In2B4N3Sb3 (P3m1)

This crystal was modelled from Ga2Al4N3Sb3 (P3m1; itself made from AlN by substitution) by replacing Ga by In, then replacing Al by B.

How was it computed?
Structure relaxed by r2SCAN+rVV10 in a DFT program. Relaxed separately: rVV10.

Computing times, on virtual CPUs of a shared Intel Xeon (Granite Rapids) server
Method | k-points | One run
r2SCAN+rVV10 | 11×11×1 | 1.8 min on 1 CPU
rVV10 | 11×11×1 | 60 s on 1 CPU
r2SCAN+SOC | 11×11×1 | 7.1 min on 1 CPU
One run is the wall time to compute the 12-atom cell from scratch, at fixed geometry with those k-points, plus any analysis of its bands, orbitals and charges, which differs between methods.

An atom moved by 1.2 Å as the cell relaxed, so its bonds may not be those that it was built with. A machine-learned potential finds that this structure, once disturbed, distorts and gains at least 380 meV per atom. The density of states is a broadened average over interpolated bands, and can be 20% or more from the value at the Fermi level itself.

Where are the atoms?
data_In2B4N3Sb3
_symmetry_space_group_name_H-M 'P3m1'
_symmetry_Int_Tables_number 156
_cell_length_a 3.199
_cell_length_b 3.199
_cell_length_c 21.329
_cell_angle_alpha 90
_cell_angle_beta 90
_cell_angle_gamma 120
loop_
_atom_site_label
_atom_site_fract_x
_atom_site_fract_y
_atom_site_fract_z
N1 0.3333 0.6667 0.3825
N2 0 0 0.4611
N3 0.3333 0.6667 0.899
B1 0 0 0.3896
B2 0.3333 0.6667 0.4551
B3 0 0 0.6731
B4 0.3333 0.6667 0.833
In1 0.3333 0.6667 0.2328
In2 0 0 0.953
Sb1 0 0 0.0886
Sb2 0.3333 0.6667 0.6169
Sb3 0 0 0.7753

What is known of its stability?
In r2SCAN+rVV10 it is unstable against its elements.

What does the calculation predict?
Property | r2SCAN+rVV10 | rVV10
Formation energy (eV/atom) | 0.381 | 0.439
Volume per atom (Å³) | 15.75 | 16.51
Density of states within 0.4 eV of E_F (states/eV per atom) | 0.17 | 0.21

It has no band gap in r2SCAN+rVV10, and the states at the Fermi level are mainly Sb p, B p and In p.